Relaxed structures: Ni4AgAl5

Films of Ni4AgAl5 were cut with (110) or (101) faces. Each has the bulk's composition, and bare surfaces. Indices refer to the conventional cell of the ordered crystal (P4/mmm). The in-plane lattice was held at the bulk's, and all atoms relaxed.

The (101) surface of Ni4AgAl5 (P4/mmm), 11.3 Å film, relaxed in r2SCAN:
40
Lattice="15.4653 0 0 0 2.8807 0 0 0 23.7832" pbc="T T F"
Ni 8.921 0 6.706
Ag 14.35 0 6.828
Al 1.163 1.44 6.829
Ni 11.528 0 7.103
Al 4.226 1.44 7.248
Al 7.187 1.44 7.556
Ni 2.564 0 8.233
Al 9.994 1.44 8.226
Al 12.783 1.44 8.529
Ni 5.491 0 8.713
Ni 8.243 0 9.352
Al 1.061 1.44 9.559
Ni 11.213 0 9.885
Al 3.825 1.44 9.986
Ag 14.337 0 10.364
Al 6.593 1.44 10.454
Al 9.445 1.44 10.949
Ni 2.193 0 11.212
Al 12.29 1.44 11.519
Ni 4.986 0 11.681
Ni 7.785 0 12.102
Al 0.482 1.44 12.265
Ni 10.579 0 12.571
Al 3.327 1.44 12.834
Al 6.179 1.44 13.329
Ag 13.9 0 13.419
Al 8.947 1.44 13.797
Ni 1.559 0 13.899
Al 11.711 1.44 14.224
Ni 4.528 0 14.431
Ni 7.281 0 15.07
Al 15.454 1.44 15.254
Ni 10.208 0 15.55
Al 2.778 1.44 15.557
Al 5.585 1.44 16.227
Al 8.546 1.44 16.535
Ni 1.243 0 16.68
Ag 13.887 0 16.955
Al 11.609 1.44 16.954
Ni 3.851 0 17.077

The (101) surface of Ni4AgAl5 (P4/mmm), 11.3 Å film, relaxed in PBEsol:
40
Lattice="15.4213 0 0 0 2.8782 0 0 0 23.7832" pbc="T T F"
Ni 8.919 0 6.732
Al 1.19 1.439 6.805
Ag 14.358 0 6.9
Ni 11.514 0 7.122
Al 4.232 1.439 7.232
Al 7.174 1.439 7.561
Ni 2.578 0 8.245
Al 9.986 1.439 8.252
Al 12.779 1.439 8.535
Ni 5.474 0 8.728
Ni 8.225 0 9.368
Al 1.029 1.439 9.524
Ni 11.22 0 9.905
Al 3.806 1.439 9.983
Ag 14.291 0 10.366
Al 6.576 1.439 10.463
Al 9.44 1.439 10.96
Ni 2.162 0 11.192
Al 12.285 1.439 11.544
Ni 4.959 0 11.678
Ni 7.776 0 12.105
Al 0.45 1.439 12.239
Ni 10.574 0 12.591
Al 3.295 1.439 12.823
Al 6.159 1.439 13.32
Ag 13.865 0 13.417
Al 8.929 1.439 13.8
Ni 1.516 0 13.878
Al 11.707 1.439 14.259
Ni 4.511 0 14.415
Ni 7.261 0 15.055
Al 15.377 1.439 15.248
Ni 10.157 0 15.539
Al 2.749 1.439 15.531
Al 5.561 1.439 16.222
Al 8.503 1.439 16.551
Ni 1.221 0 16.662
Ag 13.799 0 16.884
Al 11.545 1.439 16.978
Ni 3.817 0 17.051

The (101) surface of Ni4AgAl5 (P4/mmm), 11.3 Å film, relaxed in r2SCAN+rVV10:
40
Lattice="15.4208 0 0 0 2.8743 0 0 0 23.7832" pbc="T T F"
Ni 8.915 0 6.719
Al 1.187 1.437 6.814
Ag 14.333 0 6.872
Ni 11.51 0 7.117
Al 4.231 1.437 7.242
Al 7.176 1.437 7.561
Ni 2.574 0 8.24
Al 9.978 1.437 8.244
Al 12.758 1.437 8.547
Ni 5.482 0 8.724
Ni 8.227 0 9.362
Al 1.049 1.437 9.539
Ni 11.193 0 9.902
Al 3.815 1.437 9.982
Ag 14.296 0 10.372
Al 6.578 1.437 10.459
Al 9.426 1.437 10.96
Ni 2.179 0 11.198
Al 12.264 1.437 11.536
Ni 4.97 0 11.677
Ni 7.765 0 12.106
Al 0.471 1.437 12.247
Ni 10.556 0 12.586
Al 3.309 1.437 12.823
Al 6.157 1.437 13.324
Ag 13.859 0 13.411
Al 8.92 1.437 13.801
Ni 1.542 0 13.882
Al 11.686 1.437 14.244
Ni 4.508 0 14.422
Ni 7.253 0 15.059
Al 15.398 1.437 15.236
Ni 10.161 0 15.543
Al 2.757 1.437 15.539
Al 5.559 1.437 16.222
Al 8.504 1.437 16.542
Ni 1.225 0 16.666
Ag 13.823 0 16.911
Al 11.548 1.437 16.969
Ni 3.82 0 17.065
